Relaxed structures from a DFT study of P on O's site in Al2O3 (R-3c); neutral

They can include metastable forms, forms that only their symmetry keeps from distorting, and reference structures, such as a clean host or a free molecule. Many lattices were held, and may come from another functional.

A supercell with the defect (32 Al, 47 O and 1 P atoms, net moment 1 μB), relaxed in r2SCAN:
80
Lattice="-4.7539 -8.2341 0 -9.5079 0 0 -4.7539 -2.7447 -8.6536" pbc="T T T"
Al -14.235 -8.206 -8.429
Al -9.519 -8.198 -8.429
Al -11.885 -4.093 -8.397
Al -7.143 -4.106 -8.438
O -8.594 -9.546 -7.663
O -13.34 -9.59 -7.585
O -11.166 -8.328 -7.587
O -15.884 -8.233 -7.626
O -13.526 -6.725 -7.565
O -8.78 -6.719 -7.584
O -6.203 -5.449 -7.583
O -13.546 -4.194 -7.561
O -8.775 -4.219 -7.582
O -11.091 -2.582 -7.648
O -6.448 -2.614 -7.605
O -10.969 -5.463 -7.548
Al -4.847 -2.64 -6.802
Al -11.881 -6.859 -6.724
Al -7.128 -6.763 -6.737
Al -9.487 -2.751 -6.733
Al -16.456 -9.355 -6.373
Al -11.93 -9.588 -6.254
Al -9.494 -5.508 -6.258
Al -14.245 -5.451 -6.223
O -14.88 -9.666 -5.451
O -10.316 -9.685 -5.43
O -12.613 -8.129 -5.401
O -7.845 -8.045 -5.446
O -10.416 -6.878 -5.407
O -15.17 -6.845 -5.409
O -12.598 -5.679 -5.37
O -7.859 -5.595 -5.415
O -10.128 -4.058 -5.365
O -5.564 -4.04 -5.386
P -12.623 -2.744 -5.409
O -8.043 -2.745 -5.408
Al -9.491 -8.272 -4.593
Al -14.248 -8.215 -4.558
Al -7.176 -4.135 -4.562
Al -11.703 -4.366 -4.441
Al -11.882 -6.959 -4.079
Al -7.128 -6.863 -4.092
Al -9.488 -2.737 -4.083
Al -4.849 -2.848 -4.016
O -6.215 -8.259 -3.268
O -8.771 -6.995 -3.25
O -4.038 -1.293 -3.256
O -10.957 -8.273 -3.233
O -13.533 -7.001 -3.232
O -11.131 -5.487 -3.189
O -6.414 -5.392 -3.228
O -3.84 -4.176 -3.154
O -8.587 -4.132 -3.231
O -11.089 -2.906 -3.166
O -6.447 -2.872 -3.21
O -8.776 -1.266 -3.233
Al -9.481 -5.516 -2.387
Al -4.765 -5.523 -2.387
Al -7.143 -1.382 -2.378
Al -2.377 -1.395 -2.419
Al -14.273 -8.248 -1.926
Al -9.511 -8.242 -1.93
Al -11.897 -4.114 -1.871
Al -7.138 -4.118 -1.91
O -12.619 -8.355 -1.089
O -7.863 -8.348 -1.101
O -10.225 -6.75 -1.088
O -5.499 -6.756 -1.103
O -12.806 -5.489 -1.081
O -8.05 -5.489 -1.081
O -10.223 -4.23 -1.074
O -5.498 -4.223 -1.06
O -7.864 -2.632 -1.061
O -3.112 -2.625 -1.074
O -10.433 -1.364 -1.077
O -5.678 -1.379 -1.085
Al -11.897 -6.864 -0.291
Al -7.138 -6.86 -0.253
Al -9.511 -2.736 -0.232
Al -4.764 -2.729 -0.236

A supercell with the defect (64 Al, 95 O and 1 P atoms, net moment 1 μB), relaxed in r2SCAN:
160
Lattice="9.5079 -5.4894 -4.3268 0 10.9788 -4.3268 9.5079 5.4894 4.3268" pbc="T T T"
O 10.22 4.041 -7.56
Al 9.413 5.606 -6.807
Al 12.083 7.102 -6.38
Al 9.505 2.779 -6.223
Al 7.068 6.884 -6.25
O 13.659 6.801 -5.454
O 8.582 1.379 -5.404
O 11.166 2.559 -5.369
O 8.686 4.191 -5.381
O 6.178 5.489 -5.408
P 11.142 5.489 -5.408
O 4.011 6.756 -5.397
O 8.686 6.788 -5.436
O 6.376 8.362 -5.412
O 11.166 8.42 -5.448
O 8.582 9.6 -5.412
Al 9.494 0.008 -4.57
Al 7.068 4.095 -4.567
Al 4.74 8.248 -4.565
Al 9.505 8.2 -4.594
Al 14.297 8.254 -4.559
Al 12.083 3.876 -4.437
Al 9.488 -2.708 -4.124
Al 11.866 1.294 -4.083
Al 7.122 1.368 -4.083
Al 4.737 5.497 -4.089
Al 14.303 5.494 -4.082
Al 2.379 9.639 -4.077
Al 7.141 9.601 -4.092
Al 11.885 9.6 -4.091
Al 16.638 9.605 -4.096
Al 9.413 5.373 -4.01
O 10.422 -4.05 -3.353
O 7.839 -2.842 -3.268
O 10.227 -1.243 -3.258
O 5.653 4.113 -3.255
O 10.221 6.938 -3.256
O 12.803 8.208 -3.264
O 10.238 9.479 -3.255
O 3.181 11.147 -3.324
O 17.316 11.106 -3.273
O 5.476 -1.258 -3.242
O 8.042 0 -3.245
O 12.824 0 -3.245
O 10.227 1.243 -3.232
O 5.476 1.258 -3.248
O 12.639 2.748 -3.177
O 7.839 2.842 -3.222
O 15.203 4.109 -3.229
O 12.688 5.321 -3.166
O 3.097 5.387 -3.249
O 7.808 5.362 -3.218
O 0.73 6.99 -3.235
O 5.479 6.973 -3.244
O 15.006 6.977 -3.241
O 8.052 8.225 -3.247
O 17.56 8.243 -3.243
O 3.295 8.26 -3.226
O 5.498 9.491 -3.249
O 14.987 9.495 -3.246
O 7.868 11.085 -3.248
O 12.605 11.081 -3.241
O 10.427 12.343 -3.226
O 15.161 12.355 -3.235
O 10.422 4.05 -3.137
Al 7.122 -1.368 -2.407
Al 11.866 -1.294 -2.407
Al 4.744 2.743 -2.422
Al 9.488 2.708 -2.366
Al 14.295 2.729 -2.368
Al 11.886 6.829 -2.413
Al 2.377 6.868 -2.399
Al 7.13 6.863 -2.394
Al 16.649 6.868 -2.398
Al 4.795 10.974 -2.409
Al 9.511 10.964 -2.403
Al 14.245 10.971 -2.401
Al 4.752 0.004 -1.924
Al 9.494 -0.008 -1.92
Al 14.276 -0.002 -1.92
Al 2.385 4.125 -1.945
Al 7.124 4.108 -1.912
Al 11.864 4.1 -1.857
Al 16.641 4.124 -1.929
Al 4.789 8.215 -1.931
Al 9.508 8.228 -1.935
Al 14.248 8.22 -1.925
Al 7.149 12.358 -1.921
Al 11.873 12.358 -1.909
O 3.828 -1.367 -1.085
O 13.351 -1.366 -1.082
O 6.402 -0.107 -1.084
O 11.155 -0.085 -1.086
O 15.913 -0.108 -1.087
O 4.022 1.505 -1.109
O 8.777 1.471 -1.07
O 13.548 1.467 -1.057
O 6.212 2.74 -1.084
O 15.72 2.749 -1.079
O 1.455 2.766 -1.131
O 4.04 4.022 -1.106
O 8.764 3.993 -1.056
O 13.53 3.984 -1.054
O 18.285 4.019 -1.093
O 1.647 5.575 -1.077
O 6.405 5.598 -1.077
O 11.153 5.598 -1.067
O 15.91 5.596 -1.079
O 3.843 6.855 -1.081
O 8.596 6.85 -1.087
O 13.336 6.856 -1.078
O 6.428 8.108 -1.083
O 11.155 8.113 -1.098
O 15.884 8.106 -1.078
O 8.789 9.714 -1.089
O 13.519 9.712 -1.093
O 6.253 10.979 -1.082
O 10.963 10.979 -1.082
O 8.789 12.244 -1.075
O 6.428 13.849 -1.08
O 11.155 13.844 -1.066
O 10.963 2.724 -1.032
O 4.151 9.667 -1.036
Al 2.356 1.39 -0.306
Al 16.632 1.382 -0.251
Al 11.873 9.6 -0.254
Al 7.133 1.365 -0.234
Al 11.893 1.365 -0.218
Al 4.768 5.492 -0.243
Al 9.503 5.481 -0.235
Al 14.26 5.485 -0.239
Al 7.149 9.599 -0.243
Al 9.508 13.73 -0.228
Al 4.787 2.76 0.205
Al 7.14 6.86 0.241
Al 11.882 6.86 0.232
Al 9.512 10.993 0.24
Al 9.514 2.738 0.263
Al 14.251 2.746 0.259
O 3.131 2.741 1.014
O 5.695 1.381 1.066
O 7.868 2.632 1.092
O 12.608 2.628 1.101
O 5.496 4.231 1.075
O 10.236 4.228 1.089
O 8.055 5.489 1.082
O 12.8 5.489 1.082
O 5.496 6.748 1.088
O 10.236 6.751 1.074
O 7.868 8.347 1.072
O 12.608 8.351 1.063
O 10.427 9.615 1.063
O 7.868 10.872 1.084
Al 7.14 4.119 1.922
Al 11.882 4.119 1.931
Al 9.514 8.24 1.901
Al 9.503 5.498 2.398
O 11.153 5.381 3.231
O 8.764 6.986 3.219
O 8.596 4.129 3.251

A supercell with the defect (32 Al, 47 O and 1 P atoms, net moment 1 μB), relaxed in HSE06:
80
Lattice="-4.7509 -8.2288 0 -9.5018 0 0 -4.7509 -2.7429 -8.6486" pbc="T T T"
Al -14.226 -8.201 -8.423
Al -9.513 -8.194 -8.423
Al -11.878 -4.091 -8.391
Al -7.14 -4.104 -8.434
O -8.589 -9.54 -7.658
O -13.333 -9.585 -7.581
O -11.16 -8.324 -7.584
O -15.874 -8.227 -7.621
O -13.518 -6.721 -7.561
O -8.775 -6.714 -7.58
O -6.2 -5.445 -7.579
O -13.537 -4.192 -7.556
O -8.77 -4.217 -7.579
O -11.086 -2.581 -7.643
O -6.445 -2.613 -7.602
O -10.963 -5.46 -7.544
Al -4.847 -2.638 -6.801
Al -11.875 -6.856 -6.721
Al -7.124 -6.757 -6.734
Al -9.482 -2.75 -6.73
Al -16.443 -9.346 -6.368
Al -9.489 -5.505 -6.254
Al -11.924 -9.582 -6.25
Al -14.236 -5.446 -6.217
O -14.871 -9.661 -5.447
O -10.31 -9.68 -5.429
O -12.606 -8.125 -5.398
O -7.84 -8.039 -5.442
O -10.41 -6.875 -5.404
O -15.161 -6.841 -5.406
O -12.59 -5.678 -5.368
O -7.855 -5.592 -5.412
O -10.121 -4.056 -5.363
O -5.561 -4.038 -5.381
P -12.616 -2.743 -5.406
O -8.039 -2.743 -5.405
Al -9.485 -8.269 -4.593
Al -14.239 -8.21 -4.556
Al -7.173 -4.133 -4.561
Al -11.694 -4.367 -4.441
Al -11.875 -6.957 -4.076
Al -7.124 -6.859 -4.089
Al -9.482 -2.736 -4.08
Al -4.848 -2.848 -4.011
O -6.212 -8.254 -3.267
O -4.035 -1.293 -3.256
O -10.95 -8.269 -3.232
O -13.525 -6.998 -3.23
O -8.766 -6.991 -3.249
O -11.124 -5.485 -3.188
O -6.411 -5.389 -3.226
O -3.838 -4.174 -3.154
O -8.582 -4.13 -3.23
O -11.084 -2.904 -3.166
O -6.444 -2.871 -3.208
O -8.771 -1.266 -3.231
Al -9.475 -5.513 -2.387
Al -4.762 -5.52 -2.388
Al -7.139 -1.381 -2.376
Al -2.376 -1.395 -2.42
Al -14.265 -8.244 -1.925
Al -9.505 -8.237 -1.929
Al -11.89 -4.111 -1.869
Al -7.134 -4.116 -1.908
O -12.612 -8.351 -1.088
O -7.859 -8.343 -1.102
O -5.496 -6.752 -1.103
O -10.219 -6.747 -1.087
O -12.798 -5.486 -1.081
O -8.046 -5.486 -1.081
O -10.218 -4.228 -1.074
O -5.495 -4.221 -1.059
O -7.859 -2.631 -1.06
O -3.111 -2.623 -1.074
O -10.427 -1.364 -1.077
O -5.675 -1.379 -1.085
Al -11.891 -6.861 -0.292
Al -7.134 -6.856 -0.255
Al -9.505 -2.734 -0.233
Al -4.762 -2.728 -0.237

A supercell with the defect (32 Al, 47 O and 1 P atoms, net moment 1 μB), relaxed in PBEsol:
80
Lattice="-4.7727 -8.2666 0 -9.5455 0 0 -4.7727 -2.7555 -8.6721" pbc="T T T"
Al -7.173 -4.123 -8.455
Al -14.291 -8.24 -8.444
Al -9.557 -8.232 -8.444
Al -11.933 -4.109 -8.409
O -8.625 -9.584 -7.676
O -11.138 -2.59 -7.663
O -13.393 -9.63 -7.602
O -11.212 -8.365 -7.603
O -15.95 -8.264 -7.646
O -13.581 -6.751 -7.582
O -8.816 -6.744 -7.601
O -11.011 -5.486 -7.564
O -6.225 -5.47 -7.601
O -13.6 -4.213 -7.576
O -8.812 -4.239 -7.599
O -6.477 -2.623 -7.622
Al -7.157 -6.788 -6.756
Al -4.867 -2.654 -6.818
Al -11.929 -6.888 -6.741
Al -9.527 -2.763 -6.749
Al -16.522 -9.388 -6.383
Al -11.978 -9.628 -6.265
Al -9.533 -5.531 -6.269
Al -14.301 -5.471 -6.233
O -14.938 -9.708 -5.462
O -7.877 -8.072 -5.457
O -10.357 -9.729 -5.438
O -12.663 -8.162 -5.413
O -15.233 -6.872 -5.422
O -10.46 -6.906 -5.418
O -12.649 -5.708 -5.382
O -7.891 -5.619 -5.426
O -10.167 -4.073 -5.376
O -5.587 -4.053 -5.401
P -12.672 -2.756 -5.422
O -8.078 -2.756 -5.42
Al -9.528 -8.307 -4.607
Al -14.305 -8.247 -4.571
Al -7.206 -4.151 -4.575
Al -11.751 -4.388 -4.455
Al -11.929 -6.989 -4.084
Al -7.157 -6.889 -4.098
Al -9.527 -2.748 -4.09
Al -4.869 -2.858 -4.025
O -6.239 -8.291 -3.276
O -8.807 -7.025 -3.257
O -4.055 -1.298 -3.265
O -10.997 -8.308 -3.24
O -13.587 -7.03 -3.238
O -11.178 -5.511 -3.191
O -6.441 -5.41 -3.236
O -3.852 -4.192 -3.166
O -8.62 -4.147 -3.238
O -11.135 -2.92 -3.174
O -6.476 -2.885 -3.218
O -8.813 -1.269 -3.24
Al -9.518 -5.538 -2.395
Al -4.784 -5.544 -2.397
Al -7.172 -1.388 -2.385
Al -2.387 -1.402 -2.431
Al -14.33 -8.281 -1.927
Al -9.549 -8.274 -1.93
Al -11.944 -4.132 -1.873
Al -7.167 -4.134 -1.911
O -12.669 -8.391 -1.09
O -7.893 -8.383 -1.105
O -10.264 -6.776 -1.088
O -5.521 -6.782 -1.105
O -12.86 -5.511 -1.084
O -8.084 -5.511 -1.083
O -10.263 -4.249 -1.079
O -5.519 -4.242 -1.064
O -7.894 -2.641 -1.063
O -3.124 -2.634 -1.078
O -10.477 -1.37 -1.08
O -5.703 -1.385 -1.087
Al -11.945 -6.891 -0.294
Al -7.167 -6.888 -0.257
Al -9.549 -2.748 -0.238
Al -4.784 -2.741 -0.241
